Crystal record: YInP2 (R-3m)

The starting structure is that of YN (Fm-3m), with half of the Y replaced by In and N replaced by P in one ordered arrangement.

Structure relaxed by PBE in the program GPAW. Relaxed separately: the machine-learned potential PET-OMat-S.

Computing times, on virtual CPUs of a shared server
Method | k-points | One run
PBE (GPAW) | 11×11×11 | 6.3 min on 4 CPUs
PET-OMat-S | n/a | under 1 s on 1 CPU
One run is the wall time to compute the 4-atom cell from scratch, at fixed geometry with those k-points, plus any analysis of its bands, orbitals and charges, which differs between methods.

The density of states is a broadened average over interpolated bands, and can be 20% or more from the value at the Fermi level itself. The orbitals' densities at the program's own Fermi level add up to more than the PBE density of states. Two such values in three are over 10% too low, and some by half. The formation energy's elemental references include orthorhombic P.

data_YInP2
_symmetry_space_group_name_H-M 'R-3m'
_symmetry_Int_Tables_number 166
_cell_length_a 4.001
_cell_length_b 4.001
_cell_length_c 19.094
_cell_angle_alpha 90
_cell_angle_beta 90
_cell_angle_gamma 120
loop_
_atom_site_label
_atom_site_fract_x
_atom_site_fract_y
_atom_site_fract_z
P1 0 0 0.2527
Y1 0 0 0.5
In1 0 0 0

Property | PBE | PET-OMat-S
Formation energy (eV/atom) | −0.718 | −0.697
Volume per atom (Å³) | 22.05 | 22.09
Bulk modulus (GPa) | n/a | 77
Density of states at E_F (states/eV per atom) | 0.08 | n/a
Highest phonon at Γ (cm⁻¹) | 287 | 272

It has no band gap in PBE.

At 0 K, PBE finds no imaginary vibration at the zone centre.